Relaxed structures: C5H8NO3PS

In C5H8NO3PS, every S atom was replaced by Se or Te. Each began in the structure of C5H8NO3PS, and the atoms and the lattice relaxed within its symmetry.

C5H8NO3PS (P21/c), relaxed in HSE06+D3 (VASP):
{"group": "P2_1/c", "cell": {"a": 7.879, "b": 10.941, "c": 9.074, "beta": 95.48}, "sites": [["C", "4e", 0.198, 0.0244, 0.9371], ["C", "4e", 0.2533, 0.1319, 0.8791], ["C", "4e", 0.3737, 0.2011, 0.9637], ["C", "4e", 0.3761, 0.0536, 0.1563], ["C", "4e", 0.4367, 0.1614, 0.1034], ["H", "4e", 0.0994, 0.7246, 0.8356], ["H", "4e", 0.1066, 0.5357, 0.3775], ["H", "4e", 0.1137, 0.0599, 0.4188], ["H", "4e", 0.2029, 0.1598, 0.7693], ["H", "4e", 0.2196, 0.5951, 0.6152], ["H", "4e", 0.4188, 0.0157, 0.2636], ["H", "4e", 0.421, 0.214, 0.4222], ["H", "4e", 0.4657, 0.7122, 0.3303], ["N", "4e", 0.2589, 0.5108, 0.573], ["O", "4e", 0.0372, 0.733, 0.927], ["O", "4e", 0.0372, 0.1143, 0.3543], ["O", "4e", 0.1793, 0.7262, 0.6826], ["P", "4e", 0.1185, 0.6738, 0.0748], ["S", "4e", 0.2942, 0.5526, 0.0358]]}

C5H8NO3PS (P21/c), relaxed in rVV10 (our DFT code):
{"group": "P2_1/c", "cell": {"a": 7.764, "b": 10.982, "c": 9.099, "beta": 95.41}, "sites": [["C", "4e", 0.1964, 0.0261, 0.9323], ["C", "4e", 0.2528, 0.1342, 0.8741], ["C", "4e", 0.374, 0.205, 0.9595], ["C", "4e", 0.3771, 0.0574, 0.1541], ["C", "4e", 0.4381, 0.1659, 0.1005], ["H", "4e", 0.0985, 0.7252, 0.8407], ["H", "4e", 0.1042, 0.535, 0.3724], ["H", "4e", 0.1171, 0.0589, 0.4122], ["H", "4e", 0.2019, 0.1616, 0.7635], ["H", "4e", 0.22, 0.5931, 0.6132], ["H", "4e", 0.4206, 0.0197, 0.262], ["H", "4e", 0.4217, 0.2096, 0.4178], ["H", "4e", 0.4634, 0.7178, 0.3327], ["N", "4e", 0.2586, 0.5086, 0.5698], ["O", "4e", 0.0318, 0.7338, 0.9313], ["O", "4e", 0.0394, 0.1132, 0.3448], ["O", "4e", 0.1874, 0.7269, 0.6885], ["P", "4e", 0.1206, 0.6725, 0.0797], ["S", "4e", 0.2989, 0.549, 0.0353]]}

C5H8NO3PSe (P21/c), relaxed in rVV10 (our DFT code):
{"group": "P2_1/c", "cell": {"a": 7.937, "b": 11.117, "c": 9.181, "beta": 94.47}, "sites": [["C", "4e", 0.195, 0.025, 0.931], ["C", "4e", 0.2515, 0.131, 0.8714], ["C", "4e", 0.3712, 0.2005, 0.9533], ["C", "4e", 0.373, 0.0561, 0.1476], ["C", "4e", 0.4341, 0.1621, 0.0922], ["H", "4e", 0.0915, 0.7243, 0.8435], ["H", "4e", 0.1036, 0.5348, 0.3737], ["H", "4e", 0.117, 0.0639, 0.4078], ["H", "4e", 0.202, 0.1578, 0.7624], ["H", "4e", 0.2152, 0.5908, 0.6116], ["H", "4e", 0.4147, 0.0192, 0.2543], ["H", "4e", 0.4188, 0.2158, 0.4104], ["H", "4e", 0.4692, 0.7133, 0.3436], ["N", "4e", 0.2556, 0.5087, 0.5667], ["O", "4e", 0.0277, 0.7366, 0.9345], ["O", "4e", 0.0431, 0.118, 0.3413], ["O", "4e", 0.1735, 0.7206, 0.6886], ["P", "4e", 0.1127, 0.6785, 0.0824], ["Se", "4e", 0.3061, 0.5474, 0.0372]]}

C5H8NO3PSe (P21/c), relaxed in r2SCAN+D3(BJ) (our DFT code):
{"group": "P2_1/c", "cell": {"a": 7.93, "b": 11.005, "c": 9.109, "beta": 94.21}, "sites": [["C", "4e", 0.196, 0.0247, 0.9331], ["C", "4e", 0.2524, 0.1309, 0.8732], ["C", "4e", 0.3717, 0.2003, 0.9549], ["C", "4e", 0.3728, 0.055, 0.1489], ["C", "4e", 0.4343, 0.1614, 0.0936], ["H", "4e", 0.0898, 0.7245, 0.8426], ["H", "4e", 0.1049, 0.5354, 0.3765], ["H", "4e", 0.1166, 0.0633, 0.4098], ["H", "4e", 0.203, 0.1578, 0.7644], ["H", "4e", 0.2144, 0.5913, 0.6137], ["H", "4e", 0.414, 0.0179, 0.2556], ["H", "4e", 0.4188, 0.2156, 0.4118], ["H", "4e", 0.4691, 0.7124, 0.3426], ["N", "4e", 0.2558, 0.5093, 0.5684], ["O", "4e", 0.0281, 0.7375, 0.9344], ["O", "4e", 0.0448, 0.1185, 0.3441], ["O", "4e", 0.1674, 0.7197, 0.6879], ["P", "4e", 0.1088, 0.6797, 0.0817], ["Se", "4e", 0.3012, 0.5509, 0.0378]]}

C5H8NO3PTe (P21/c), relaxed in rVV10 (our DFT code):
{"group": "P2_1/c", "cell": {"a": 8.36, "b": 11.312, "c": 9.338, "beta": 92.38}, "sites": [["C", "4e", 0.1932, 0.0236, 0.935], ["C", "4e", 0.2503, 0.1258, 0.8725], ["C", "4e", 0.3653, 0.0526, 0.1404], ["C", "4e", 0.3672, 0.1924, 0.9472], ["C", "4e", 0.4269, 0.1546, 0.0818], ["H", "4e", 0.0723, 0.7229, 0.8483], ["H", "4e", 0.1034, 0.5339, 0.3835], ["H", "4e", 0.118, 0.0705, 0.4024], ["H", "4e", 0.2029, 0.1521, 0.7671], ["H", "4e", 0.2054, 0.5869, 0.6144], ["H", "4e", 0.4037, 0.0171, 0.2448], ["H", "4e", 0.4141, 0.2266, 0.4018], ["H", "4e", 0.4794, 0.704, 0.3597], ["N", "4e", 0.2503, 0.5092, 0.5666], ["O", "4e", 0.0169, 0.7429, 0.9405], ["O", "4e", 0.0529, 0.1245, 0.337], ["O", "4e", 0.1396, 0.7087, 0.6897], ["P", "4e", 0.0936, 0.6895, 0.0869], ["Te", "4e", 0.3095, 0.552, 0.0419]]}

C5H8NO3PTe (P21/c), relaxed in r2SCAN+D3(BJ) (our DFT code):
{"group": "P2_1/c", "cell": {"a": 8.355, "b": 11.239, "c": 9.262, "beta": 92.15}, "sites": [["C", "4e", 0.1942, 0.0233, 0.9369], ["C", "4e", 0.2508, 0.1255, 0.874], ["C", "4e", 0.3653, 0.0517, 0.1415], ["C", "4e", 0.3667, 0.1921, 0.9487], ["C", "4e", 0.4264, 0.154, 0.0832], ["H", "4e", 0.0719, 0.7232, 0.8457], ["H", "4e", 0.1051, 0.5342, 0.3857], ["H", "4e", 0.1176, 0.0716, 0.4057], ["H", "4e", 0.2036, 0.152, 0.7688], ["H", "4e", 0.2056, 0.5873, 0.6155], ["H", "4e", 0.4034, 0.016, 0.2458], ["H", "4e", 0.413, 0.2267, 0.4032], ["H", "4e", 0.4803, 0.703, 0.3585], ["N", "4e", 0.2509, 0.5096, 0.5681], ["O", "4e", 0.0186, 0.7443, 0.9382], ["O", "4e", 0.055, 0.1271, 0.3417], ["O", "4e", 0.1346, 0.7076, 0.687], ["P", "4e", 0.0902, 0.6914, 0.0844], ["Te", "4e", 0.3041, 0.5563, 0.0416]]}
